Computed properties of PdNi3Au3In5 (P3m1)

The starting structure is that of NiIn (P6/mmm), with 1/6 of the In replaced by Pd and 1/2 of the Ni replaced by Au in one ordered arrangement.

The geometry is from r2SCAN (our DFT code, 500 eV cutoff) under symmetry constraints. Values from the hybrid HSE06 (our DFT code), the machine-learned potential PET-OMat-S and LDA (our DFT code) follow a separate relaxation.

Computing times, on virtual CPUs of a shared AMD EPYC server
Method | k-points | One run
r2SCAN (our DFT code) | 7×7×3 | 94 s on 1 CPU
r2SCAN (VASP) | 7×7×3 | not given
LDA (our DFT code) | 7×7×3 | 30 s on 1 CPU
r2SCAN (our DFT code, second run) | 7×7×3 | 57 s on 1 CPU
HSE06 (our DFT code) | 7×7×3 | 91 s on 8 CPUs
PET-OMat-S | n/a | under 1 s on 1 CPU
PBEsol+DMFT (w2dynamics) | 8×8×4 | not given
One run is the wall time to compute the 12-atom cell from scratch, at fixed geometry with those k-points, plus any analysis of its bands, orbitals and charges, which differs between methods. DMFT's k-points and times are for primitive cells, which can have fewer atoms, and one run covers its bands and all the iterations of its loop.

A machine-learned potential finds that this structure, once disturbed, distorts and gains at least 20 meV per atom. The properties listed below are for a state with no moment on Ni. HSE06 tends to make a metal's bands too wide and its moments too large, so a GGA is often nearer to measurement. The density of states is a broadened average over interpolated bands, and can be 20% or more from the value at the Fermi level itself.

Property | Method and value
Formation energy (eV/atom) | r2SCAN gives −0.122, HSE06 gives −0.145, PET-OMat-S gives −0.108, LDA gives −0.118
Volume per atom (Å³) | r2SCAN gives 19.05, HSE06 gives 19.12, PET-OMat-S gives 19.67, LDA gives 18.11
Density of states within 0.4 eV of E_F (states/eV per atom) | r2SCAN gives 0.46, HSE06 gives 0.36, LDA gives 0.48

It has no band gap in r2SCAN. It has none in HSE06 either. Dynamical mean-field theory (PBEsol+DMFT in w2dynamics; U = 8.5 eV and J = 0.93 eV on Ni d; U = 5.1 eV and J = 0.7 eV on Pd d) describes the paramagnet at 600 K. Such results depend on U and J. The paramagnet is a Fermi liquid. It has a mass enhancement of 1.2 and no large unscreened d moment.

At 0 K, PET-OMat-S finds a vibration that is very soft or unstable.

data_PdNi3Au3In5
_symmetry_space_group_name_H-M 'P3m1'
_symmetry_Int_Tables_number 156
_cell_length_a 5.375
_cell_length_b 5.375
_cell_length_c 9.138
_cell_angle_alpha 90
_cell_angle_beta 90
_cell_angle_gamma 120
loop_
_atom_site_label
_atom_site_fract_x
_atom_site_fract_y
_atom_site_fract_z
Ni1 0.1728 0.3456 0.4923
Pd1 0.3333 0.6667 0.2548
In1 0 0 0.267
In2 0.6667 0.3333 0.1255
In3 0.3333 0.6667 0.7213
In4 0 0 0.7157
In5 0.6667 0.3333 0.486
Au1 0.1666 0.3333 0.9843